Crystal record: ScAgBr4 (P2/m)

This crystal was derived from ScAgI4 (P2/m; itself made from CaI2 by substitution) by replacing I by Br.

How was it computed?
We optimised the atoms and lattice with plane-wave PBE+D3(BJ) in VASP, keeping the symmetry. We then ran the hybrid HSE06 (Quantum ESPRESSO) on the result. For comparison we relaxed it with the machine-learned potential PET-OMat-S+D3(BJ) and r2SCAN+rVV10 (VASP).

Computing times, on virtual CPUs of a shared server
Method | k-points | One run
PBE+D3(BJ) (VASP) | 4×6×3 | not given
r2SCAN+rVV10 (VASP) | 4×6×3 | not given
HSE06 (Quantum ESPRESSO) | 2×3×2 | 3.3 min on 4 CPUs
PET-OMat-S+D3(BJ) | n/a | under 1 s on 1 CPU
One run is the wall time to compute the 6-atom cell from scratch, at fixed geometry with those k-points, plus any analysis of its bands, orbitals and charges, which differs between methods.

The formation energy's elemental references include the Br2 molecule.

Where are the atoms?
data_ScAgBr4
_symmetry_space_group_name_H-M 'P2/m'
_symmetry_Int_Tables_number 10
_cell_length_a 6.202
_cell_length_b 3.893
_cell_length_c 7.006
_cell_angle_alpha 90
_cell_angle_beta 91.2
_cell_angle_gamma 90
loop_
_atom_site_label
_atom_site_fract_x
_atom_site_fract_y
_atom_site_fract_z
Sc1 0 0 0
Ag1 0 0.5 0.5
Br1 0.2428 0 0.6962
Br2 0.2539 0.5 0.1458

Sc has 6 Br at 2.63 to 2.69 Å; Ag has 6 Br at 2.80 to 2.97 Å.

What does the calculation predict?
Property | PBE+D3(BJ) | HSE06 | PET-OMat-S+D3(BJ) | r2SCAN+rVV10
Band gap (eV) | 1.34 | 2.61 | n/a | 1.66
Formation energy (eV/atom) | −1.426 | n/a | −1.481 | −1.618
Volume per atom (Å³) | 28.19 | n/a | 28.02 | 28.38
Mean static permittivity | 9.4 | n/a | n/a | n/a
Bulk modulus (GPa) | 17 | n/a | 18 | n/a
Harmonic-mean hole mass (m_e) | 1.01 | n/a | n/a | 1.05

In PBE+D3(BJ) the gap is direct; the valence edge is mainly Br p and Ag d; the conduction edge is mainly Sc d.

What is known of its stability?
At 0 K, PBE+D3(BJ) finds no imaginary vibration at the zone centre.